Relaxed structures from a DFT study of interstitial Cr in BaTiO3 (P4mm)

They can include metastable forms and reference structures, such as a clean host or a free molecule. Learned potentials proposed many of the starting structures, and made any amorphous part.

A periodic cell (12 Ba, 1 Cr, 36 O and 12 Ti atoms, charge +3, net moment 3 μB), relaxed in DD-RSH-CAM:
61
Lattice="-3.972 -7.944 -4.1134 3.972 -7.944 4.1134 -7.944 3.972 4.1134" pbc="T T T"
Ti -6.035 -5.871 -2.212
O -3.954 -9.868 -2.012
O -5.778 -7.964 -1.982
Cr -3.962 -7.966 -2.009
O -2.149 -7.964 -1.981
O -3.962 -6.063 -1.965
O -7.891 -6.011 -2.023
O -2.011 -4.012 -2.036
Ba -7.96 -3.986 -0.056
Ba -3.971 -11.867 -0.025
Ba -0.058 -7.948 -0.042
Ba -3.978 -4.05 -0.022
O -1.975 -13.91 0.139
O -9.913 -5.985 0.11
O -1.978 -2.017 0.129
O -5.92 -9.918 0.169
O -1.99 -9.94 0.234
O -5.963 -5.972 0.228
O -1.981 -5.973 0.234
O -5.937 -2.032 0.161
Ba -3.96 -7.913 0.607
Ti -5.97 -9.936 1.941
Ti -9.857 -6.091 1.876
Ti -2.055 -2.115 1.904
Ti -5.962 -1.99 1.929
Ti -9.872 -1.897 1.895
Ti -1.956 -9.967 1.996
O 1.947 -7.967 2.02
Ti -1.891 -5.96 2.01
Ti -5.978 -5.888 2.002
O -1.959 -11.96 2.13
O 0.017 -9.978 2.125
O -8.002 -5.944 2.12
O 0.022 -5.945 2.107
O -5.978 -3.972 2.143
O -1.947 -3.958 2.127
O 1.972 -3.973 2.07
O -7.981 -2.012 2.084
O -3.927 -1.994 2.099
O -5.941 -0.031 2.074
O -3.952 -9.959 2.172
O -5.984 -7.991 2.166
O -1.941 -7.951 2.19
O -3.998 -5.942 2.196
Ba -7.959 -7.985 4.031
Ba -3.978 -3.993 4.033
Ba -7.944 0.007 4.027
Ba 0.024 -7.97 4.063
Ba -3.962 -7.94 4.116
Ba -3.913 -0.024 4.057
O -6.027 -5.987 4.226
O -1.927 -5.97 4.22
O -5.984 -1.974 4.208
O -5.985 -9.97 4.25
Ti -6.05 -5.98 5.989
Ti -1.977 -6.009 5.994
Ti -5.991 -1.995 5.971
O -3.947 -6.011 6.127
O -1.96 -4.015 6.179
O -3.996 -2.006 6.154
Ba -3.994 -4.024 7.673

A periodic cell (12 Ba, 1 Cr, 36 O and 12 Ti atoms, charge +2, net moment 4 μB), relaxed in DD-RSH-CAM:
61
Lattice="-3.972 -7.944 -4.1134 3.972 -7.944 4.1134 -7.944 3.972 4.1134" pbc="T T T"
Ti -6.029 -5.901 -2.212
O -1.988 -11.896 -2.04
O -3.946 -9.892 -2.016
O -5.909 -7.945 -1.997
Cr -3.962 -7.948 -2.032
O -2.017 -7.941 -1.994
O -7.914 -5.972 -2.025
O -3.959 -6.003 -1.979
O -2 -3.992 -2.033
Ba -7.962 -3.973 -0.056
Ba -3.965 -11.856 -0.039
Ba -0.059 -7.933 -0.038
Ba -3.976 -4.03 -0.029
O -1.981 -13.894 0.135
O -9.912 -5.964 0.111
O -1.982 -1.998 0.129
O -5.922 -9.901 0.163
O -1.984 -9.933 0.225
O -5.96 -5.958 0.222
O -1.979 -5.95 0.223
O -5.939 -2.016 0.156
Ba -3.951 -7.909 0.557
Ti -5.973 -9.933 1.933
Ti -9.874 -6.028 1.88
Ti -5.973 -1.991 1.931
Ti -2.056 -2.047 1.908
Ti -9.881 -1.931 1.896
Ti -1.953 -9.965 1.992
O 1.947 -7.945 2.018
Ti -6.005 -5.902 1.996
Ti -1.93 -5.923 2.002
O -5.935 -11.926 2.06
O -1.969 -11.947 2.133
O 0.019 -9.967 2.123
O -7.972 -5.947 2.117
O 0.028 -5.923 2.105
O -5.977 -3.957 2.141
O -1.955 -3.94 2.13
O -7.956 -1.98 2.084
O -3.943 -1.991 2.1
O -5.935 0.001 2.072
O -3.957 -9.944 2.165
O -5.973 -7.955 2.162
O -1.94 -7.942 2.181
O -3.961 -5.926 2.186
Ba -7.965 -7.977 4.042
Ba -3.981 -3.973 4.03
Ba -7.956 0.027 4.035
Ba 0.026 -7.956 4.053
Ba -3.962 -7.935 4.113
Ba -3.928 -0.007 4.054
O -5.977 -9.947 4.246
O -6.015 -5.975 4.226
O -1.929 -5.953 4.22
O -5.984 -1.951 4.208
Ti -6.032 -5.987 5.992
Ti -1.967 -6.003 5.992
Ti -6.006 -1.965 5.976
O -3.957 -5.993 6.129
O -3.982 -1.977 6.155
Ba -4.001 -4 7.694

A periodic cell (12 Ba, 36 O and 12 Ti atoms), relaxed in HSE06:
60
Lattice="-3.972 -7.944 -4.1134 3.972 -7.944 4.1134 -7.944 3.972 4.1134" pbc="T T T"
Ti -6.015 -5.958 -2.168
O -1.969 -11.964 -2
O -3.924 -9.939 -2
O -1.963 -7.987 -1.994
O -5.932 -7.949 -1.991
O -7.907 -5.974 -1.997
O -3.928 -5.972 -1.996
O -1.97 -4.017 -1.991
Ba -3.979 -7.94 -0.034
Ba -7.955 -3.955 -0.037
Ba -3.989 -3.969 -0.037
O -1.98 -13.91 0.144
O -5.945 -9.936 0.142
O -1.978 -9.943 0.145
O -9.919 -5.969 0.135
O -5.947 -5.963 0.14
O -1.978 -5.968 0.14
O -5.949 -1.99 0.145
O -1.98 -1.994 0.14
Ti -5.952 -9.871 1.946
Ti -1.986 -9.931 1.942
Ti -2.006 -5.955 1.941
Ti -9.972 -5.898 1.939
Ti -5.992 -5.897 1.945
Ti -2.04 -1.985 1.943
Ti -9.987 -1.93 1.945
Ti -6.017 -1.924 1.949
O -5.951 -11.971 2.121
O -1.971 -11.928 2.122
O -7.942 -9.962 2.114
O -3.973 -9.951 2.116
O 0.007 -9.953 2.115
O -5.948 -7.996 2.117
O -1.975 -7.969 2.121
O 1.993 -8.003 2.115
O -7.906 -5.981 2.116
O -3.938 -5.975 2.116
O 0.019 -5.979 2.116
O -5.935 -4.018 2.119
O -1.964 -3.982 2.117
O -7.9 -2.007 2.115
O -3.922 -1.998 2.114
O -5.937 -0.044 2.123
Ba -7.954 -7.938 4.071
Ba -3.979 -7.929 4.067
Ba -0.017 -7.932 4.068
Ba -7.95 -3.959 4.079
Ba -3.975 -3.953 4.069
Ba -0.007 -3.966 4.068
Ba -7.958 0.008 4.086
Ba -3.972 0.014 4.082
O -5.945 -1.996 4.245
O -5.951 -9.938 4.253
O -5.95 -5.973 4.256
O -1.976 -5.967 4.263
Ti -5.979 -5.905 6.057
Ti -2.031 -5.901 6.065
Ti -5.959 -1.928 6.052
O -3.953 -5.982 6.227
Ba -3.988 -3.955 8.191

A periodic cell (12 Ba, 36 O and 12 Ti atoms), relaxed in DD-RSH-CAM:
60
Lattice="-3.972 -7.944 -4.1134 3.972 -7.944 4.1134 -7.944 3.972 4.1134" pbc="T T T"
Ti -6.015 -5.963 -2.167
O -1.97 -11.97 -1.997
O -3.922 -9.943 -1.997
O -1.962 -7.994 -1.991
O -5.929 -7.949 -1.989
O -7.894 -5.974 -1.995
O -3.919 -5.973 -1.992
O -1.966 -4.021 -1.989
Ba -3.979 -7.942 -0.034
Ba -7.953 -3.958 -0.035
Ba -3.986 -3.972 -0.036
O -9.917 -5.971 0.147
O -1.978 -13.911 0.155
O -5.942 -9.936 0.16
O -1.978 -9.943 0.162
O -5.943 -5.964 0.155
O -1.975 -5.972 0.156
O -5.946 -1.992 0.159
O -1.977 -1.998 0.152
Ti -1.998 -9.935 1.947
Ti -2.005 -5.961 1.945
Ti -9.965 -5.902 1.94
Ti -5.987 -5.905 1.948
Ti -2.033 -1.989 1.944
Ti -9.983 -1.931 1.946
Ti -5.96 -9.878 1.951
Ti -6.012 -1.931 1.952
O -5.946 -11.971 2.125
O -1.968 -11.926 2.125
O -7.933 -9.961 2.119
O -3.964 -9.949 2.119
O 0.018 -9.949 2.12
O -5.945 -7.996 2.121
O -1.972 -7.967 2.126
O 1.998 -8.005 2.121
O -7.906 -5.981 2.12
O -3.936 -5.975 2.119
O 0.023 -5.979 2.119
O -5.936 -4.021 2.121
O -1.962 -3.983 2.119
O -7.894 -2.01 2.12
O -3.917 -2.001 2.118
O -5.934 -0.046 2.126
Ba -7.955 -7.938 4.073
Ba -3.98 -7.93 4.072
Ba -0.016 -7.935 4.075
Ba -7.949 -3.962 4.081
Ba -3.974 -3.957 4.072
Ba -0.01 -3.969 4.07
Ba -7.957 0.005 4.086
Ba -3.97 0.011 4.082
O -5.947 -9.938 4.265
O -5.949 -5.973 4.273
O -1.973 -5.969 4.276
O -5.943 -2 4.262
Ti -5.992 -5.907 6.062
Ti -2.039 -5.906 6.069
Ti -5.964 -1.931 6.057
O -3.941 -5.98 6.233
Ba -3.986 -3.957 8.196

A periodic cell (12 Ba, 1 Cr, 36 O and 12 Ti atoms, charge +6), relaxed in HSE06:
61
Lattice="-3.972 -7.944 -4.1134 3.972 -7.944 4.1134 -7.944 3.972 4.1134" pbc="T T T"
Ti -6.051 -5.992 -2.298
O -3.905 -6.011 -2.131
O -1.976 -11.904 -2.022
O -3.891 -9.861 -1.979
Ba -4.282 -3.997 -0.597
Ba -7.961 -3.948 -0.168
O -1.974 -13.946 0.048
Ba -3.837 -7.713 -0.003
O -6.015 -1.977 0.041
Ba -3.836 -11.889 0.078
O -5.941 -9.77 0.051
O -1.983 -9.834 0.055
O -5.962 -5.963 0.086
O -9.902 -5.92 0.077
O -2.133 -5.337 0.649
O -2.181 -2.61 0.656
Cr -2.978 -4.001 1.618
Ti -9.965 -1.924 1.707
Ti -1.998 -9.897 1.819
Ti -6.113 -1.937 1.842
O -2.051 -11.905 1.913
Ti -6.031 -5.947 1.874
Ti -9.839 -5.8 1.89
O -4 -9.884 2.015
O -0.049 -9.928 1.998
Ti -5.88 -9.762 1.951
O -2.017 -7.917 2.028
O -7.916 -5.914 2.048
O -4.186 -2.737 2.021
O -1.979 -0.028 2.016
O -3.901 1.929 2.04
O -7.904 -9.879 2.096
O -5.86 -7.883 2.072
O -4.083 -5.367 2.067
O -6.176 -3.967 2.087
O -9.878 -3.942 2.061
O -7.986 -1.97 2.052
O -5.83 -0.146 2.108
O 2.009 -8.189 2.232
O 0.063 -6.044 2.2
Ti -1.679 -6.182 2.344
Ti -1.658 -1.76 2.301
O -1.938 -3.973 2.821
O -5.935 -9.916 4.04
Ba -7.959 -7.898 3.973
Ba -7.878 0.002 4.026
Ba 0.096 -8.153 4.146
Ba -3.963 -7.913 4.084
Ba -7.912 -3.908 4.104
Ba -4.021 0.03 4.067
O -1.953 -6.125 4.196
O -5.961 -5.946 4.151
O -5.978 -2.013 4.332
Ba -4.105 -3.926 4.442
Ti -6.007 -5.993 5.91
O -5.993 -7.998 6.133
Ti -2.022 -5.91 6.097
O -1.955 -4.08 6.122
Ti -5.87 -1.81 6.107
O -3.9 -6.071 6.191
Ba -3.946 -3.951 8.111

A periodic cell (12 Ba, 1 Cr, 36 O and 12 Ti atoms, charge +6), relaxed in DD-RSH-CAM:
61
Lattice="-3.972 -7.944 -4.1134 3.972 -7.944 4.1134 -7.944 3.972 4.1134" pbc="T T T"
Ti -6.041 -5.986 -2.314
O -3.925 -6.008 -2.137
O -2.012 -11.905 -2.029
O -3.897 -9.844 -1.959
Ba -4.272 -3.992 -0.582
Ba -7.98 -3.952 -0.19
O -1.976 -13.947 0.042
O -5.924 -9.75 0.046
Ba -3.862 -7.689 0.004
Ba -3.833 -11.877 0.107
O -1.997 -9.827 0.056
O -9.928 -5.937 0.076
O -5.957 -5.928 0.127
O -5.999 -2.006 0.068
O -2.101 -5.269 0.688
O -2.106 -2.702 0.676
Cr -2.965 -3.991 1.692
Ti -9.99 -1.929 1.674
Ti -1.995 -9.889 1.808
O -2.043 -11.911 1.912
Ti -9.876 -5.796 1.882
Ti -6.143 -5.77 1.91
Ti -6.185 -2.002 1.851
O -3.993 -9.876 2.018
O -0.06 -9.94 1.977
Ti -5.877 -9.663 1.967
O -2.016 -7.902 2.015
O -7.983 -5.971 2.045
O -9.891 -3.931 2.034
O -8.024 -1.929 2.022
O -1.979 -0.034 2.001
O -3.896 1.909 2.034
O -7.917 -9.861 2.092
O -5.857 -7.882 2.073
O -3.984 -5.266 2.092
O -6.208 -3.963 2.068
O -3.977 -2.721 2.068
O -5.819 -0.208 2.117
O 2.008 -8.253 2.24
O 0.084 -6.065 2.209
Ti -1.658 -1.751 2.319
Ti -1.641 -6.187 2.36
O -1.922 -3.994 2.872
O -5.954 -9.918 4.015
Ba -7.98 -7.889 3.967
Ba -7.865 -0.006 4.005
Ba 0.09 -8.178 4.147
Ba -3.951 -7.926 4.075
O -5.961 -5.93 4.095
Ba -7.923 -3.904 4.076
Ba -4.012 0.052 4.071
O -1.929 -6.169 4.185
O -5.982 -2.029 4.343
Ba -4.096 -3.909 4.49
Ti -5.998 -6.019 5.863
O -6.026 -8.004 6.086
O -3.919 -6.109 6.144
Ti -2.006 -5.953 6.09
O -1.963 -4.168 6.112
Ti -5.875 -1.787 6.111
Ba -3.947 -3.965 8.091

A periodic cell (12 Ba, 1 Cr, 36 O and 12 Ti atoms, charge +5, atomic moments summing to 0.9 μB), relaxed in r2SCAN:
61
Lattice="-3.972 -7.944 -4.1134 3.972 -7.944 4.1134 -7.944 3.972 4.1134" pbc="T T T"
Ba -3.993 -7.88 -4.031
Ti -6.095 -5.934 -2.173
O -3.946 -6.003 -2.055
Ti -2.026 -9.878 -1.993
O -1.924 -4.037 -1.986
O -2.01 -11.893 -1.923
Ba -4.037 -3.967 -0.367
Ba -4.028 -7.976 -0.091
O -1.821 -6.141 -0.087
O -2.018 -9.915 0.033
O -6.055 -5.961 0.04
Ba -7.918 -3.921 0.019
O -2.042 -13.897 0.12
O -9.882 -6.021 0.111
O -2.034 -1.949 0.073
O -5.841 -2.059 0.172
O -5.942 -9.963 0.269
O -3.917 -5.929 1.597
O -2.042 -4.045 1.622
Ti -1.793 -6.201 1.716
Ti -2.041 -9.975 1.901
Ti -6.057 -6.046 1.877
Ti -1.934 -1.9 1.873
O -2.048 -11.921 2.026
O -0.014 -9.943 2.031
Ti 1.92 -9.917 2.007
Ti -9.97 -1.965 1.97
Ti -5.948 -1.949 1.992
Ti -5.898 -9.857 2.096
O -3.911 -9.907 2.143
O -1.978 -7.973 2.107
O -5.85 -7.899 2.135
O -7.891 -5.946 2.102
Ti 1.949 -5.798 2.117
O -9.922 -4.064 2.057
O -7.768 -2.117 2.095
O -0.031 -2.043 2.078
O -5.823 -0.08 2.099
O -2.087 -0.064 2.093
O -5.912 -11.963 2.232
O -0.036 -5.942 2.173
O -7.918 -9.809 2.294
O 1.908 -7.988 2.252
O -5.456 -4.163 2.275
O -3.786 -2.503 2.315
Cr -3.544 -4.431 2.397
O -2.607 -5.388 3.541
Ba -0.031 -7.955 4.082
Ba -7.914 -7.923 4.125
Ba -7.79 -4.043 4.061
Ba -0.127 -3.968 4.134
Ba -3.961 -0.084 4.143
Ba -7.912 -0.04 4.053
O -5.869 -9.916 4.227
Ba -3.926 -7.892 4.163
O -5.862 -5.979 4.305
O -5.965 -1.954 4.375
Ba -4.113 -3.775 4.85
O -0.053 -5.977 6.125
O -3.855 -6.013 6.28
Ti -1.995 -5.91 6.53
